Relaxed structures: Ta2VO6

Films of Ta2VO6 with (010) faces were cut to different thicknesses. Each has the bulk's composition, and bare surfaces. Indices refer to the conventional cell of the ordered crystal (C2/m). The in-plane lattice was held at the bulk's, and all atoms relaxed.

Ta2VO6 (C2/m), spin-polarized, relaxed in r2SCAN+rVV10:
{"group": "C2/m", "cell": {"a": 9.824, "b": 3.722, "c": 6.75, "beta": 116.23}, "sites": [["O", "4i", 0.0142, 0, 0.7016], ["O", "4i", 0.1487, 0.5, 0.0927], ["O", "4i", 0.1962, 0.5, 0.5644], ["Ta", "4i", 0.182, 0, 0.6427], ["V", "2a", 0, 0, 0]]}

The (010) surface of Ta2VO6 (C2/m), 3.7 Å film, spin-polarized, relaxed in HSE06:
18
Lattice="9.1765 -0.0566 0 -1.7727 6.5847 0 0 0 14.8544" pbc="T T F"
O 6.544 2.259 6.316
O 0.859 4.269 6.316
O 1.457 0.34 6.45
O 5.946 6.188 6.45
O 4.155 1.178 6.592
O 3.249 5.35 6.592
Ta 6.114 0.337 6.807
Ta 1.289 6.191 6.807
V 3.702 3.264 7.076
V 0 0 7.778
Ta 6.764 2.87 8.047
Ta 0.64 3.658 8.047
O -0.453 2.086 8.262
O 7.857 4.442 8.262
O 2.245 2.924 8.404
O 5.159 3.604 8.404
O 6.334 0.948 8.538
O 1.07 5.58 8.538

The (010) surface of Ta2VO6 (C2/m), 3.7 Å film, spin-polarized, relaxed in PBEsol:
18
Lattice="9.111 -0.0003 0 -1.7204 6.4829 0 0 0 14.8544" pbc="T T F"
O 6.562 2.228 6.273
O 0.829 4.255 6.273
O 1.397 0.414 6.564
O 4.131 1.262 6.614
O 3.26 5.22 6.614
O 5.994 6.068 6.564
Ta 6.056 0.358 6.848
Ta 1.335 6.125 6.848
V 3.695 3.241 7.135
V 0 0 7.719
Ta 6.75 2.883 8.006
Ta 0.64 3.599 8.006
O -0.436 1.979 8.24
O 7.826 4.504 8.24
O 2.298 2.827 8.29
O 5.092 3.656 8.29
O 6.245 1.013 8.581
O 1.146 5.47 8.581

The (010) surface of Ta2VO6 (C2/m), 3.7 Å film, spin-polarized, relaxed in r2SCAN:
18
Lattice="9.1757 -0.0474 0 -1.7661 6.5583 0 0 0 14.8544" pbc="T T F"
O 6.557 2.244 6.299
O 0.852 4.267 6.299
O 1.438 0.368 6.49
O 5.972 6.143 6.49
O 4.156 1.195 6.603
O 3.253 5.316 6.603
Ta 6.119 0.328 6.827
Ta 1.291 6.183 6.827
V 3.705 3.255 7.062
V 0 0 7.792
Ta 6.762 2.88 8.028
Ta 0.648 3.63 8.028
O -0.451 2.061 8.251
O 7.861 4.45 8.251
O 2.267 2.888 8.365
O 5.143 3.623 8.365
O 6.323 0.964 8.555
O 1.086 5.547 8.555

The (010) surface of Ta2VO6 (C2/m), 3.7 Å film, spin-polarized, relaxed in r2SCAN+rVV10:
18
Lattice="9.1367 -0.0376 0 -1.7518 6.5188 0 0 0 14.8544" pbc="T T F"
O 6.542 2.242 6.301
O 0.843 4.239 6.301
O 1.42 0.387 6.494
O 5.965 6.094 6.494
O 4.143 1.197 6.584
O 3.242 5.284 6.584
Ta 6.099 0.327 6.821
Ta 1.285 6.154 6.821
V 3.692 3.241 7.045
V 0 0 7.81
Ta 6.73 2.875 8.033
Ta 0.655 3.606 8.033
O -0.45 2.043 8.271
O 7.835 4.438 8.271
O 2.272 2.853 8.36
O 5.113 3.628 8.36
O 6.288 0.961 8.554
O 1.097 5.521 8.554

The (010) surface of Ta2VO6 (C2/m), 5.6 Å film, spin-polarized, relaxed in HSE06:
27
Lattice="9.1765 -0.0566 0 -1.7727 6.5847 0 0 0 16.7088" pbc="T T F"
O 4.094 1.177 6.098
O 3.31 5.351 6.098
Ta 6.155 0.317 6.535
O 6.617 2.226 6.537
O 0.787 4.302 6.537
Ta 1.248 6.211 6.535
O 1.412 0.329 6.759
V 3.702 3.264 6.754
O 5.992 6.2 6.759
V 0 0 8.354
O 5.767 0.545 8.354
O -0.421 2.103 8.354
Ta 6.764 2.899 8.354
O 2.416 3.037 8.354
O 4.987 3.491 8.354
Ta 0.64 3.629 8.354
O 7.825 4.425 8.354
O 1.637 5.983 8.354
O 1.412 0.329 9.95
O 5.992 6.2 9.95
V 3.702 3.264 9.955
Ta 6.155 0.317 10.173
O 6.617 2.226 10.172
O 0.787 4.302 10.172
Ta 1.248 6.211 10.173
O 4.094 1.177 10.611
O 3.31 5.351 10.611

The (010) surface of Ta2VO6 (C2/m), 5.6 Å film, spin-polarized, relaxed in PBEsol:
27
Lattice="9.111 -0.0003 0 -1.7204 6.4829 0 0 0 16.7088" pbc="T T F"
O 4.055 1.24 6.145
O 3.336 5.243 6.145
Ta 6.102 0.366 6.547
O 6.575 2.278 6.512
O 0.816 4.205 6.512
Ta 1.289 6.117 6.547
V 3.695 3.241 6.815
O 1.382 0.299 6.927
O 6.009 6.184 6.927
V 0 0 8.354
O 5.667 0.659 8.354
O -0.413 2.007 8.354
Ta 6.764 2.886 8.354
O 2.471 3.073 8.354
O 4.92 3.41 8.354
Ta 0.627 3.596 8.354
O 7.804 4.476 8.354
O 1.724 5.824 8.354
O 1.382 0.299 9.782
O 6.009 6.184 9.782
V 3.695 3.241 9.894
Ta 6.102 0.366 10.162
O 6.575 2.278 10.196
O 0.816 4.205 10.196
Ta 1.289 6.117 10.162
O 4.055 1.24 10.564
O 3.336 5.243 10.564

The (010) surface of Ta2VO6 (C2/m), 5.6 Å film, spin-polarized, relaxed in r2SCAN:
27
Lattice="9.1757 -0.0474 0 -1.7661 6.5583 0 0 0 16.7088" pbc="T T F"
O 4.086 1.191 6.106
O 3.324 5.32 6.106
Ta 6.154 0.325 6.541
O 6.619 2.239 6.525
O 0.79 4.272 6.525
Ta 1.255 6.186 6.541
O 1.408 0.324 6.835
V 3.705 3.255 6.761
O 6.001 6.187 6.835
V 0 0 8.354
O 5.734 0.582 8.354
O -0.423 2.073 8.354
Ta 6.768 2.902 8.354
O 2.434 3.035 8.354
O 4.976 3.476 8.354
Ta 0.642 3.609 8.354
O 7.832 4.438 8.354
O 1.675 5.929 8.354
O 1.408 0.324 9.874
V 3.705 3.255 9.948
O 6.001 6.187 9.874
Ta 6.154 0.325 10.168
O 6.619 2.239 10.184
O 0.79 4.272 10.184
Ta 1.255 6.186 10.168
O 4.086 1.191 10.603
O 3.324 5.32 10.603

The (010) surface of Ta2VO6 (C2/m), 5.6 Å film, spin-polarized, relaxed in r2SCAN+rVV10:
27
Lattice="9.1367 -0.0376 0 -1.7518 6.5188 0 0 0 16.7088" pbc="T T F"
O 4.071 1.192 6.108
O 3.314 5.289 6.108
Ta 6.13 0.335 6.541
O 6.592 2.247 6.52
O 0.793 4.234 6.52
Ta 1.255 6.146 6.541
O 1.398 0.332 6.843
V 3.692 3.241 6.76
O 5.987 6.149 6.843
V 0 0 8.354
O 5.709 0.605 8.354
O -0.43 2.052 8.354
Ta 6.738 2.9 8.354
O 2.433 2.998 8.354
O 4.952 3.484 8.354
Ta 0.647 3.581 8.354
O 7.815 4.429 8.354
O 1.676 5.876 8.354
O 1.398 0.332 9.866
V 3.692 3.241 9.949
O 5.987 6.149 9.866
Ta 6.13 0.335 10.167
O 6.592 2.247 10.189
O 0.793 4.234 10.189
Ta 1.255 6.146 10.167
O 4.071 1.192 10.601
O 3.314 5.289 10.601

The (010) surface of Ta2VO6 (C2/m), 7.4 Å film, spin-polarized, relaxed in HSE06:
36
Lattice="9.1765 -0.0566 0 -1.7727 6.5847 0 0 0 18.5632" pbc="T T F"
O 4.091 1.171 6.302
O 3.313 5.357 6.302
O 6.55 2.254 6.379
O 0.854 4.274 6.379
Ta 6.153 0.325 6.65
Ta 1.25 6.203 6.65
O 1.401 0.332 6.721
O 6.003 6.196 6.721
V 3.702 3.264 6.877
O -0.444 2.089 8.181
Ta 6.743 2.934 8.15
Ta 0.66 3.594 8.15
O 7.848 4.439 8.181
V 0 0 8.282
O 2.381 2.995 8.431
O 5.023 3.533 8.431
O 6.014 0.793 8.453
O 1.39 5.735 8.453
O 1.321 0.269 10.132
O 6.864 2.415 10.11
O 0.54 4.114 10.11
O 6.083 6.259 10.132
V 3.702 3.264 10.281
Ta 6.135 0.273 10.413
O 4.146 1.175 10.383
O 3.258 5.353 10.383
Ta 1.269 6.255 10.413
V 0 0 11.686
O 2.301 2.932 11.843
O 5.103 3.596 11.843
Ta 6.725 2.882 11.913
Ta 0.679 3.646 11.913
O 6.329 0.954 12.184
O 1.075 5.575 12.184
O -0.389 2.093 12.261
O 7.792 4.435 12.261

The (010) surface of Ta2VO6 (C2/m), 7.4 Å film, spin-polarized, relaxed in PBEsol:
36
Lattice="9.111 -0.0003 0 -1.7204 6.4829 0 0 0 18.5632" pbc="T T F"
O 4.053 1.244 6.332
O 3.338 5.238 6.332
O 6.531 2.244 6.358
O 0.86 4.239 6.358
Ta 6.108 0.33 6.69
Ta 1.283 6.152 6.69
O 1.36 0.368 6.932
O 6.031 6.114 6.932
V 3.695 3.241 6.983
Ta 6.727 2.932 8.132
Ta 0.664 3.55 8.132
O -0.433 2.009 8.179
O 7.824 4.474 8.179
V 0 0 8.349
O 5.901 0.818 8.474
O 2.44 3.025 8.521
O 4.951 3.457 8.521
O 1.49 5.665 8.474
O 1.256 0.216 10.042
O 6.135 6.266 10.042
O 6.905 2.423 10.089
O 0.485 4.059 10.089
V 3.695 3.241 10.215
Ta 6.079 0.309 10.431
O 4.129 1.232 10.384
O 3.262 5.25 10.384
Ta 1.311 6.174 10.431
V 0 0 11.58
O 2.336 2.873 11.631
O 5.055 3.61 11.631
Ta 6.699 2.911 11.873
Ta 0.692 3.572 11.873
O 6.276 0.997 12.205
O -0.358 1.997 12.231
O 7.748 4.486 12.231
O 1.115 5.486 12.205

The (010) surface of Ta2VO6 (C2/m), 7.4 Å film, spin-polarized, relaxed in r2SCAN:
36
Lattice="9.1757 -0.0474 0 -1.7661 6.5583 0 0 0 18.5632" pbc="T T F"
O 4.084 1.19 6.309
O 3.326 5.321 6.309
O 6.555 2.251 6.373
O 0.854 4.26 6.373
Ta 6.156 0.318 6.664
Ta 1.254 6.193 6.664
O 1.392 0.354 6.807
O 6.018 6.157 6.807
V 3.705 3.255 6.901
Ta 6.747 2.939 8.146
Ta 0.662 3.572 8.146
O -0.448 2.062 8.18
O 7.857 4.449 8.18
V 0 0 8.315
O 5.982 0.793 8.461
O 2.401 2.997 8.462
O 5.009 3.514 8.462
O 1.428 5.718 8.461
O 1.304 0.259 10.101
O 6.899 2.415 10.102
O 0.511 4.096 10.102
O 6.106 6.252 10.101
V 3.705 3.255 10.248
Ta 6.133 0.269 10.418
O 4.152 1.194 10.383
O 3.257 5.317 10.383
Ta 1.276 6.242 10.418
V 0 0 11.662
O 2.313 2.901 11.756
O 5.097 3.61 11.756
Ta 6.724 2.89 11.899
Ta 0.685 3.621 11.899
O 6.325 0.957 12.191
O 1.084 5.554 12.191
O -0.379 2.065 12.254
O 7.788 4.446 12.254

The (010) surface of Ta2VO6 (C2/m), 7.4 Å film, spin-polarized, relaxed in r2SCAN+rVV10:
36
Lattice="9.1367 -0.0376 0 -1.7518 6.5188 0 0 0 18.5632" pbc="T T F"
O 4.07 1.194 6.309
O 3.315 5.288 6.309
O 6.532 2.253 6.372
O 0.853 4.228 6.372
Ta 6.135 0.321 6.665
Ta 1.25 6.161 6.665
O 1.379 0.374 6.812
O 6.006 6.107 6.812
V 3.692 3.241 6.906
Ta 6.719 2.936 8.148
Ta 0.666 3.546 8.148
O -0.454 2.042 8.189
O 7.839 4.439 8.189
V 0 0 8.324
O 5.956 0.796 8.46
O 2.402 2.968 8.476
O 4.983 3.514 8.476
O 1.429 5.685 8.46
O 1.291 0.273 10.087
O 6.874 2.407 10.103
O 0.511 4.075 10.103
O 6.094 6.208 10.087
V 3.692 3.241 10.239
Ta 6.11 0.267 10.415
O 4.147 1.199 10.374
O 3.238 5.282 10.374
Ta 1.275 6.214 10.415
V 0 0 11.657
O 2.314 2.867 11.751
O 5.071 3.614 11.751
Ta 6.694 2.882 11.898
Ta 0.691 3.599 11.898
O 6.298 0.95 12.191
O 1.087 5.531 12.191
O -0.377 2.047 12.255
O 7.762 4.434 12.255
